Relaxed structures: Cu2CdSiS2Se2

Hydrostatic pressure was applied to Cu2CdSiS2Se2. The atoms and the lattice relaxed at each pressure.

Cu2CdSiS2Se2 (Fmm2), relaxed in LDA (GPAW):
{"group": "Fmm2", "cell": {"a": 7.722, "b": 7.768, "c": 10.471}, "sites": [["Cd", "4a", 0, 0, 0.2288], ["Cu", "8b", 0.25, 0.25, 0.0002], ["S", "8d", 0.2205, 0, 0.6048], ["Se", "8c", 0, 0.2273, 0.8692], ["Si", "4a", 0, 0, 0.7314]]}

Cu2CdSiS2Se2 (Fmm2), relaxed in mBEEF (VASP):
{"group": "Fmm2", "cell": {"a": 7.931, "b": 7.937, "c": 10.63}, "sites": [["Cd", "4a", 0, 0, 0.2327], ["Cu", "8b", 0.25, 0.25, 0.4968], ["S", "8d", 0.2157, 0, 0.6088], ["Se", "8c", 0, 0.2219, 0.8672], ["Si", "4a", 0, 0, 0.7303]]}

Cu2CdSiS2Se2 (Fmm2), relaxed in PBEsol+D3 (SIESTA):
{"group": "Fmm2", "cell": {"a": 7.801, "b": 7.875, "c": 10.467}, "sites": [["Cd", "4a", 0, 0, 0.227], ["Cu", "8b", 0.25, 0.25, 0.0025], ["S", "8d", 0.2196, 0, 0.6044], ["Se", "8c", 0, 0.2275, 0.8681], ["Si", "4a", 0, 0, 0.7314]]}

Cu2CdSiS2Se2 (Fmm2), at 0.5 GPa, relaxed in HSE06 (our DFT code):
{"group": "Fmm2", "cell": {"a": 7.88, "b": 7.952, "c": 10.66}, "sites": [["Cd", "4a", 0, 0, 0.2307], ["Cu", "8b", 0.25, 0.25, 0.4995], ["S", "8d", 0.2167, 0, 0.6087], ["Se", "8c", 0, 0.2232, 0.8651], ["Si", "4a", 0, 0, 0.7311]]}

Cu2CdSiS2Se2 (Fmm2), at 0.5 GPa, relaxed in PBEsol (our DFT code):
{"group": "Fmm2", "cell": {"a": 7.801, "b": 7.84, "c": 10.507}, "sites": [["Cd", "4a", 0, 0, 0.2285], ["Cu", "8b", 0.25, 0.25, 0.0006], ["S", "8d", 0.219, 0, 0.6047], ["Se", "8c", 0, 0.2261, 0.8691], ["Si", "4a", 0, 0, 0.7312]]}

Cu2CdSiS2Se2 (Fmm2), at 0.5 GPa, relaxed in r2SCAN (our DFT code):
{"group": "Fmm2", "cell": {"a": 7.874, "b": 7.912, "c": 10.55}, "sites": [["Cd", "4a", 0, 0, 0.2288], ["Cu", "8b", 0.25, 0.25, 0.0004], ["S", "8d", 0.217, 0, 0.6064], ["Se", "8c", 0, 0.2243, 0.8675], ["Si", "4a", 0, 0, 0.7311]]}

Cu2CdSiS2Se2 (Fmm2), at 0.5 GPa, relaxed in LDA (GPAW):
{"group": "Fmm2", "cell": {"a": 7.708, "b": 7.755, "c": 10.446}, "sites": [["Cd", "4a", 0, 0, 0.2287], ["Cu", "8b", 0.25, 0.25, 0.0002], ["S", "8d", 0.2206, 0, 0.6047], ["Se", "8c", 0, 0.2274, 0.8693], ["Si", "4a", 0, 0, 0.7314]]}

Cu2CdSiS2Se2 (Fmm2), at 0.5 GPa, relaxed in mBEEF (VASP):
{"group": "Fmm2", "cell": {"a": 7.909, "b": 7.919, "c": 10.614}, "sites": [["Cd", "4a", 0, 0, 0.2325], ["Cu", "8b", 0.25, 0.25, 0.4968], ["S", "8d", 0.2159, 0, 0.6087], ["Se", "8c", 0, 0.2221, 0.8673], ["Si", "4a", 0, 0, 0.7304]]}

Cu2CdSiS2Se2 (Fmm2), at 0.5 GPa, relaxed in PBEsol+D3 (SIESTA):
{"group": "Fmm2", "cell": {"a": 7.787, "b": 7.863, "c": 10.44}, "sites": [["Cd", "4a", 0, 0, 0.2268], ["Cu", "8b", 0.25, 0.25, 0.0026], ["S", "8d", 0.2196, 0, 0.6043], ["Se", "8c", 0, 0.2277, 0.8682], ["Si", "4a", 0, 0, 0.7315]]}

Cu2CdSiS2Se2 (Fmm2), at 1 GPa, relaxed in HSE06 (our DFT code):
{"group": "Fmm2", "cell": {"a": 7.864, "b": 7.936, "c": 10.627}, "sites": [["Cd", "4a", 0, 0, 0.2305], ["Cu", "8b", 0.25, 0.25, 0.4996], ["S", "8d", 0.2168, 0, 0.6085], ["Se", "8c", 0, 0.2234, 0.8653], ["Si", "4a", 0, 0, 0.7311]]}

Cu2CdSiS2Se2 (Fmm2), at 1 GPa, relaxed in PBEsol (our DFT code):
{"group": "Fmm2", "cell": {"a": 7.786, "b": 7.827, "c": 10.48}, "sites": [["Cd", "4a", 0, 0, 0.2284], ["Cu", "8b", 0.25, 0.25, 0.0006], ["S", "8d", 0.2191, 0, 0.6046], ["Se", "8c", 0, 0.2263, 0.8692], ["Si", "4a", 0, 0, 0.7313]]}

Cu2CdSiS2Se2 (Fmm2), at 1 GPa, relaxed in r2SCAN (our DFT code):
{"group": "Fmm2", "cell": {"a": 7.859, "b": 7.897, "c": 10.52}, "sites": [["Cd", "4a", 0, 0, 0.2286], ["Cu", "8b", 0.25, 0.25, 0.0005], ["S", "8d", 0.2171, 0, 0.6063], ["Se", "8c", 0, 0.2245, 0.8676], ["Si", "4a", 0, 0, 0.7312]]}

Cu2CdSiS2Se2 (Fmm2), at 1 GPa, relaxed in LDA (GPAW):
{"group": "Fmm2", "cell": {"a": 7.695, "b": 7.743, "c": 10.422}, "sites": [["Cd", "4a", 0, 0, 0.2285], ["Cu", "8b", 0.25, 0.25, 0.0003], ["S", "8d", 0.2206, 0, 0.6046], ["Se", "8c", 0, 0.2275, 0.8693], ["Si", "4a", 0, 0, 0.7315]]}

Cu2CdSiS2Se2 (Fmm2), at 1 GPa, relaxed in mBEEF (VASP):
{"group": "Fmm2", "cell": {"a": 7.888, "b": 7.904, "c": 10.589}, "sites": [["Cd", "4a", 0, 0, 0.2321], ["Cu", "8b", 0.25, 0.25, 0.4971], ["S", "8d", 0.216, 0, 0.6085], ["Se", "8c", 0, 0.2223, 0.8673], ["Si", "4a", 0, 0, 0.7306]]}

Cu2CdSiS2Se2 (Fmm2), at 1 GPa, relaxed in PBEsol+D3 (SIESTA):
{"group": "Fmm2", "cell": {"a": 7.773, "b": 7.852, "c": 10.413}, "sites": [["Cd", "4a", 0, 0, 0.2266], ["Cu", "8b", 0.25, 0.25, 0.0027], ["S", "8d", 0.2197, 0, 0.6042], ["Se", "8c", 0, 0.2278, 0.8682], ["Si", "4a", 0, 0, 0.7316]]}

Cu2CdSiS2Se2 (Fmm2), at 2 GPa, relaxed in HSE06 (our DFT code):
{"group": "Fmm2", "cell": {"a": 7.833, "b": 7.908, "c": 10.564}, "sites": [["Cd", "4a", 0, 0, 0.2301], ["Cu", "8b", 0.25, 0.25, 0.4997], ["S", "8d", 0.217, 0, 0.6082], ["Se", "8c", 0, 0.2237, 0.8657], ["Si", "4a", 0, 0, 0.7313]]}

Cu2CdSiS2Se2 (Fmm2), at 2 GPa, relaxed in PBEsol (our DFT code):
{"group": "Fmm2", "cell": {"a": 7.758, "b": 7.801, "c": 10.428}, "sites": [["Cd", "4a", 0, 0, 0.228], ["Cu", "8b", 0.25, 0.25, 0.0007], ["S", "8d", 0.2192, 0, 0.6045], ["Se", "8c", 0, 0.2266, 0.8693], ["Si", "4a", 0, 0, 0.7315]]}

Cu2CdSiS2Se2 (Fmm2), at 2 GPa, relaxed in r2SCAN (our DFT code):
{"group": "Fmm2", "cell": {"a": 7.83, "b": 7.87, "c": 10.464}, "sites": [["Cd", "4a", 0, 0, 0.2283], ["Cu", "8b", 0.25, 0.25, 0.0005], ["S", "8d", 0.2172, 0, 0.606], ["Se", "8c", 0, 0.2248, 0.8679], ["Si", "4a", 0, 0, 0.7313]]}

Cu2CdSiS2Se2 (Fmm2), at 2 GPa, relaxed in LDA (GPAW):
{"group": "Fmm2", "cell": {"a": 7.669, "b": 7.72, "c": 10.376}, "sites": [["Cd", "4a", 0, 0, 0.2283], ["Cu", "8b", 0.25, 0.25, 0.0004], ["S", "8d", 0.2207, 0, 0.6045], ["Se", "8c", 0, 0.2278, 0.8695], ["Si", "4a", 0, 0, 0.7316]]}

Cu2CdSiS2Se2 (Fmm2), at 2 GPa, relaxed in mBEEF (VASP):
{"group": "Fmm2", "cell": {"a": 7.854, "b": 7.868, "c": 10.544}, "sites": [["Cd", "4a", 0, 0, 0.2319], ["Cu", "8b", 0.25, 0.25, 0.4969], ["S", "8d", 0.2163, 0, 0.6083], ["Se", "8c", 0, 0.2226, 0.8677], ["Si", "4a", 0, 0, 0.7307]]}

Cu2CdSiS2Se2 (Fmm2), at 2 GPa, relaxed in PBEsol+D3 (SIESTA):
{"group": "Fmm2", "cell": {"a": 7.749, "b": 7.83, "c": 10.358}, "sites": [["Cd", "4a", 0, 0, 0.2263], ["Cu", "8b", 0.25, 0.25, 0.0027], ["S", "8d", 0.2197, 0, 0.6041], ["Se", "8c", 0, 0.228, 0.8684], ["Si", "4a", 0, 0, 0.7318]]}
